V4CrMo5 (Amm2)

V4CrMo5 was derived from V2Cr3 (I4/mmm) by replacing 83.3% of the Cr by Mo in an ordered pattern.

How was it computed?
The DFT code relaxed the cell in r2SCAN, with the DFT code's soft PAW datasets, plane waves to 500 eV, Gaussian smearing of 0.1 eV. A copy was also relaxed with PBEsol and the machine-learned potential MACE-MPA-0.

Computing times, on virtual CPUs of a shared AMD EPYC server
Method | k-points | One run
r2SCAN | 8×8×8 | 3.3 min on 1 CPU
PBEsol | 8×8×8 | 1.7 min on 1 CPU
r2SCAN+rVV10 | 8×8×8 | 2.3 min on 1 CPU
MACE-MPA-0 | n/a | under 1 s on 1 CPU
One run is the wall time to compute the 10-atom cell from scratch, at fixed geometry with those k-points, plus any analysis of its bands, orbitals and charges, which differs between methods.

The properties listed below are for a state with no moment on Cr. The density of states is a broadened average over interpolated bands, and can be 20% or more from the value at the Fermi level itself.

Where are the atoms?
The crystal is orthorhombic (Amm2). Its primitive cell in fractional coordinates:
a, b, c = 4.314, 4.313, 7.914 Å; α, β, γ = 74.19°, 90°, 90°
V 0 0.6006 0.7987
V 0.5 0.1005 0.799
V 0.5 0.9015 0.197
V 0 0.4007 0.1987
Mo 0 0.0011 0.9978
Mo 0.5 0.4999 0.0002
Mo 0 0.7982 0.4035
Mo 0.5 0.2984 0.4032
Mo 0.5 0.6989 0.6023
Cr 0 0.2002 0.5997

What does the calculation predict?
Property | r2SCAN | PBEsol | MACE-MPA-0
Formation energy (eV/atom) | −0.082 | −0.105 | −0.106
Volume per atom (Å³) | 14.17 | 13.88 | 14.44
Bulk modulus (GPa) | n/a | 248 | 281
Density of states within 0.4 eV of E_F (states/eV per atom) | 0.66 | 0.66 | n/a
Shear modulus (GPa) | n/a | 93 | 85
Debye temperature from elasticity (K) | n/a | 452 | 437

It has no band gap in r2SCAN, and the states at the Fermi level are mainly V d and Mo d.

What is known of its stability?
At 0 K, r2SCAN finds no imaginary vibration at the zone centre. Its r2SCAN energy of mixing from V2Cr3 and V2Mo3 in the I4/mmm structure is +21 meV/atom.